Relaxed structures: MgLa2CoC

In MgLa2CoC, one C atom in 6 was replaced by B, Si or P. All runs used one cell of 30 atoms, in which the atoms and the lattice relaxed.

MgLa2CoC (P4/mmm), relaxed in r2SCAN+rVV10 (our DFT code):
{"group": "P4/mmm", "cell": {"a": 5.456, "c": 3.643}, "sites": [["C", "1d", 0.5, 0.5, 0.5], ["Co", "1c", 0.5, 0.5, 0], ["La", "2e", 0, 0.5, 0.5], ["Mg", "1a", 0, 0, 0]]}

MgLa2CoC (P4/mmm), relaxed in HISS (our DFT code):
{"group": "P4/mmm", "cell": {"a": 5.475, "c": 3.621}, "sites": [["C", "1d", 0.5, 0.5, 0.5], ["Co", "1c", 0.5, 0.5, 0], ["La", "2e", 0, 0.5, 0.5], ["Mg", "1a", 0, 0, 0]]}

MgLa2CoC (P4/mmm), relaxed in LDA (CP2K):
{"group": "P4/mmm", "cell": {"a": 5.387, "c": 3.616}, "sites": [["C", "1d", 0.5, 0.5, 0.5], ["Co", "1c", 0.5, 0.5, 0], ["La", "2e", 0, 0.5, 0.5], ["Mg", "1a", 0, 0, 0]]}

B substituting for C in MgLa2CoC (P4/mmm), 1 in 6, relaxed in r2SCAN (our DFT code):
{"group": "I4/mmm", "cell": {"a": 7.759, "c": 22.094}, "sites": [["B", "2b", 0, 0, 0.5], ["C", "2a", 0, 0, 0], ["C", "4e", 0, 0, 0.1653], ["C", "4e", 0, 0, 0.3302], ["Co", "4e", 0, 0, 0.0831], ["Co", "4e", 0, 0, 0.2481], ["Co", "4e", 0, 0, 0.4129], ["La", "8h", 0.2456, 0.2456, 0], ["La", "16m", 0.25, 0.25, 0.1668], ["Mg", "4d", 0, 0.5, 0.25], ["Mg", "8g", 0, 0.5, 0.0834]]}

B substituting for C in MgLa2CoC (P4/mmm), 1 in 6, relaxed in PBEsol (our DFT code):
{"group": "I4/mmm", "cell": {"a": 7.622, "c": 22.026}, "sites": [["B", "2b", 0, 0, 0.5], ["C", "2a", 0, 0, 0], ["C", "4e", 0, 0, 0.1653], ["C", "4e", 0, 0, 0.3302], ["Co", "4e", 0, 0, 0.083], ["Co", "4e", 0, 0, 0.2481], ["Co", "4e", 0, 0, 0.413], ["La", "8h", 0.2457, 0.2457, 0], ["La", "16m", 0.25, 0.25, 0.3332], ["Mg", "4d", 0, 0.5, 0.25], ["Mg", "8g", 0, 0.5, 0.0833]]}

B substituting for C in MgLa2CoC (P4/mmm), 1 in 6, relaxed in r2SCAN+rVV10 (our DFT code):
{"group": "I4/mmm", "cell": {"a": 7.725, "c": 22.044}, "sites": [["B", "2b", 0, 0, 0.5], ["C", "2a", 0, 0, 0], ["C", "4e", 0, 0, 0.1653], ["C", "4e", 0, 0, 0.3302], ["Co", "4e", 0, 0, 0.0831], ["Co", "4e", 0, 0, 0.2481], ["Co", "4e", 0, 0, 0.413], ["La", "8h", 0.2457, 0.2457, 0], ["La", "16m", 0.25, 0.25, 0.1668], ["Mg", "4d", 0, 0.5, 0.25], ["Mg", "8g", 0, 0.5, 0.0834]]}

B substituting for C in MgLa2CoC (P4/mmm), 1 in 6, relaxed in HISS (our DFT code):
{"group": "I4/mmm", "cell": {"a": 7.744, "c": 21.937}, "sites": [["B", "2b", 0, 0, 0.5], ["C", "2a", 0, 0, 0], ["C", "4e", 0, 0, 0.165], ["C", "4e", 0, 0, 0.3294], ["Co", "4e", 0, 0, 0.0829], ["Co", "4e", 0, 0, 0.2478], ["Co", "4e", 0, 0, 0.4123], ["La", "8h", 0.2456, 0.2456, 0], ["La", "16m", 0.2499, 0.2499, 0.3335], ["Mg", "4d", 0, 0.5, 0.25], ["Mg", "8g", 0, 0.5, 0.0832]]}

B substituting for C in MgLa2CoC (P4/mmm), 1 in 6, relaxed in HSE06 (our DFT code):
{"group": "I4/mmm", "cell": {"a": 7.729, "c": 22.026}, "sites": [["B", "2b", 0, 0, 0.5], ["C", "2a", 0, 0, 0], ["C", "4e", 0, 0, 0.1651], ["C", "4e", 0, 0, 0.3297], ["Co", "4e", 0, 0, 0.0829], ["Co", "4e", 0, 0, 0.2479], ["Co", "4e", 0, 0, 0.4126], ["La", "8h", 0.2455, 0.2455, 0], ["La", "16m", 0.25, 0.25, 0.1666], ["Mg", "4d", 0, 0.5, 0.25], ["Mg", "8g", 0, 0.5, 0.0833]]}

B substituting for C in MgLa2CoC (P4/mmm), 1 in 6, relaxed in LDA (CP2K):
{"group": "I4/mmm", "cell": {"a": 7.625, "c": 21.875}, "sites": [["B", "2b", 0, 0, 0.5], ["C", "2a", 0, 0, 0], ["C", "4e", 0, 0, 0.1652], ["C", "4e", 0, 0, 0.3301], ["Co", "4e", 0, 0, 0.083], ["Co", "4e", 0, 0, 0.248], ["Co", "4e", 0, 0, 0.4128], ["La", "8h", 0.246, 0.246, 0], ["La", "16m", 0.2499, 0.2499, 0.3333], ["Mg", "4d", 0, 0.5, 0.25], ["Mg", "8g", 0, 0.5, 0.0831]]}

Si substituting for C in MgLa2CoC (P4/mmm), 1 in 6, relaxed in r2SCAN (our DFT code):
{"group": "I4/mmm", "cell": {"a": 7.831, "c": 22.495}, "sites": [["C", "2a", 0, 0, 0], ["C", "4e", 0, 0, 0.1627], ["C", "4e", 0, 0, 0.3233], ["Co", "4e", 0, 0, 0.0833], ["Co", "4e", 0, 0, 0.244], ["Co", "4e", 0, 0, 0.402], ["La", "8h", 0.2326, 0.2326, 0], ["La", "16m", 0.2493, 0.2493, 0.1668], ["Mg", "4d", 0, 0.5, 0.25], ["Mg", "8g", 0, 0.5, 0.0827], ["Si", "2b", 0, 0, 0.5]]}

Si substituting for C in MgLa2CoC (P4/mmm), 1 in 6, relaxed in PBEsol (our DFT code):
{"group": "I4/mmm", "cell": {"a": 7.692, "c": 22.424}, "sites": [["C", "2a", 0, 0, 0], ["C", "4e", 0, 0, 0.1626], ["C", "4e", 0, 0, 0.3231], ["Co", "4e", 0, 0, 0.083], ["Co", "4e", 0, 0, 0.2439], ["Co", "4e", 0, 0, 0.4021], ["La", "8h", 0.2325, 0.2325, 0], ["La", "16m", 0.2493, 0.2493, 0.1668], ["Mg", "4d", 0, 0.5, 0.25], ["Mg", "8g", 0, 0.5, 0.0826], ["Si", "2b", 0, 0, 0.5]]}

Si substituting for C in MgLa2CoC (P4/mmm), 1 in 6, relaxed in r2SCAN+rVV10 (our DFT code):
{"group": "I4/mmm", "cell": {"a": 7.796, "c": 22.441}, "sites": [["C", "2a", 0, 0, 0], ["C", "4e", 0, 0, 0.1627], ["C", "4e", 0, 0, 0.3234], ["Co", "4e", 0, 0, 0.0832], ["Co", "4e", 0, 0, 0.2441], ["Co", "4e", 0, 0, 0.4022], ["La", "8h", 0.2328, 0.2328, 0], ["La", "16m", 0.2494, 0.2494, 0.1668], ["Mg", "4d", 0, 0.5, 0.25], ["Mg", "8g", 0, 0.5, 0.0827], ["Si", "2b", 0, 0, 0.5]]}

Si substituting for C in MgLa2CoC (P4/mmm), 1 in 6, relaxed in HISS (our DFT code):
{"group": "I4/mmm", "cell": {"a": 7.82, "c": 22.353}, "sites": [["C", "2a", 0, 0, 0], ["C", "4e", 0, 0, 0.1616], ["C", "4e", 0, 0, 0.3223], ["Co", "4e", 0, 0, 0.0833], ["Co", "4e", 0, 0, 0.2433], ["Co", "4e", 0, 0, 0.4001], ["La", "8h", 0.232, 0.232, 0], ["La", "16m", 0.2497, 0.2497, 0.1663], ["Mg", "4d", 0, 0.5, 0.25], ["Mg", "8g", 0, 0.5, 0.0821], ["Si", "2b", 0, 0, 0.5]]}

Si substituting for C in MgLa2CoC (P4/mmm), 1 in 6, relaxed in HSE06 (our DFT code):
{"group": "I4/mmm", "cell": {"a": 7.802, "c": 22.44}, "sites": [["C", "2a", 0, 0, 0], ["C", "4e", 0, 0, 0.1621], ["C", "4e", 0, 0, 0.3225], ["Co", "4e", 0, 0, 0.0832], ["Co", "4e", 0, 0, 0.2435], ["Co", "4e", 0, 0, 0.4007], ["La", "8h", 0.2323, 0.2323, 0], ["La", "16m", 0.2495, 0.2495, 0.1663], ["Mg", "4d", 0, 0.5, 0.25], ["Mg", "8g", 0, 0.5, 0.0822], ["Si", "2b", 0, 0, 0.5]]}

Si substituting for C in MgLa2CoC (P4/mmm), 1 in 6, relaxed in LDA (CP2K):
{"group": "I4/mmm", "cell": {"a": 7.693, "c": 22.265}, "sites": [["C", "2a", 0, 0, 0], ["C", "4e", 0, 0, 0.1624], ["C", "4e", 0, 0, 0.323], ["Co", "4e", 0, 0, 0.0827], ["Co", "4e", 0, 0, 0.2436], ["Co", "4e", 0, 0, 0.4019], ["La", "8h", 0.2334, 0.2334, 0], ["La", "16m", 0.2494, 0.2494, 0.1669], ["Mg", "4d", 0, 0.5, 0.25], ["Mg", "8g", 0, 0.5, 0.0831], ["Si", "2b", 0, 0, 0.5]]}

P substituting for C in MgLa2CoC (P4/mmm), 1 in 6, relaxed in r2SCAN (our DFT code):
{"group": "I4/mmm", "cell": {"a": 7.814, "c": 22.404}, "sites": [["C", "2a", 0, 0, 0], ["C", "4e", 0, 0, 0.1631], ["C", "4e", 0, 0, 0.3246], ["Co", "4e", 0, 0, 0.0827], ["Co", "4e", 0, 0, 0.2449], ["Co", "4e", 0, 0, 0.4035], ["La", "8h", 0.2377, 0.2377, 0], ["La", "16m", 0.249, 0.249, 0.1671], ["Mg", "4d", 0, 0.5, 0.25], ["Mg", "8g", 0, 0.5, 0.0833], ["P", "2b", 0, 0, 0.5]]}

P substituting for C in MgLa2CoC (P4/mmm), 1 in 6, relaxed in PBEsol (our DFT code):
{"group": "I4/mmm", "cell": {"a": 7.679, "c": 22.321}, "sites": [["C", "2a", 0, 0, 0], ["C", "4e", 0, 0, 0.1631], ["C", "4e", 0, 0, 0.3246], ["Co", "4e", 0, 0, 0.0825], ["Co", "4e", 0, 0, 0.2449], ["Co", "4e", 0, 0, 0.4039], ["La", "8h", 0.2371, 0.2371, 0], ["La", "16m", 0.2491, 0.2491, 0.1671], ["Mg", "4d", 0, 0.5, 0.25], ["Mg", "8g", 0, 0.5, 0.0832], ["P", "2b", 0, 0, 0.5]]}

P substituting for C in MgLa2CoC (P4/mmm), 1 in 6, relaxed in r2SCAN+rVV10 (our DFT code):
{"group": "I4/mmm", "cell": {"a": 7.78, "c": 22.348}, "sites": [["C", "2a", 0, 0, 0], ["C", "4e", 0, 0, 0.1632], ["C", "4e", 0, 0, 0.3247], ["Co", "4e", 0, 0, 0.0827], ["Co", "4e", 0, 0, 0.245], ["Co", "4e", 0, 0, 0.4037], ["La", "8h", 0.2377, 0.2377, 0], ["La", "16m", 0.2491, 0.2491, 0.1671], ["Mg", "4d", 0, 0.5, 0.25], ["Mg", "8g", 0, 0.5, 0.0833], ["P", "2b", 0, 0, 0.5]]}

P substituting for C in MgLa2CoC (P4/mmm), 1 in 6, relaxed in HISS (our DFT code):
{"group": "I4/mmm", "cell": {"a": 7.806, "c": 22.242}, "sites": [["C", "2a", 0, 0, 0], ["C", "4e", 0, 0, 0.1623], ["C", "4e", 0, 0, 0.3239], ["Co", "4e", 0, 0, 0.0826], ["Co", "4e", 0, 0, 0.2446], ["Co", "4e", 0, 0, 0.402], ["La", "8h", 0.2375, 0.2375, 0], ["La", "16m", 0.2492, 0.2492, 0.1668], ["Mg", "4d", 0, 0.5, 0.25], ["Mg", "8g", 0, 0.5, 0.0829], ["P", "2b", 0, 0, 0.5]]}

P substituting for C in MgLa2CoC (P4/mmm), 1 in 6, relaxed in HSE06 (our DFT code):
{"group": "I4/mmm", "cell": {"a": 7.786, "c": 22.341}, "sites": [["C", "2a", 0, 0, 0], ["C", "4e", 0, 0, 0.1626], ["C", "4e", 0, 0, 0.3239], ["Co", "4e", 0, 0, 0.0826], ["Co", "4e", 0, 0, 0.2446], ["Co", "4e", 0, 0, 0.4024], ["La", "8h", 0.2376, 0.2376, 0], ["La", "16m", 0.2491, 0.2491, 0.1668], ["Mg", "4d", 0, 0.5, 0.25], ["Mg", "8g", 0, 0.5, 0.0829], ["P", "2b", 0, 0, 0.5]]}

P substituting for C in MgLa2CoC (P4/mmm), 1 in 6, relaxed in LDA (CP2K):
{"group": "I4/mmm", "cell": {"a": 7.68, "c": 22.169}, "sites": [["C", "2a", 0, 0, 0], ["C", "4e", 0, 0, 0.163], ["C", "4e", 0, 0, 0.3246], ["Co", "4e", 0, 0, 0.0825], ["Co", "4e", 0, 0, 0.2448], ["Co", "4e", 0, 0, 0.4038], ["La", "8h", 0.2375, 0.2375, 0], ["La", "16m", 0.2491, 0.2491, 0.1672], ["Mg", "4d", 0, 0.5, 0.25], ["Mg", "8g", 0, 0.5, 0.0833], ["P", "2b", 0, 0, 0.5]]}
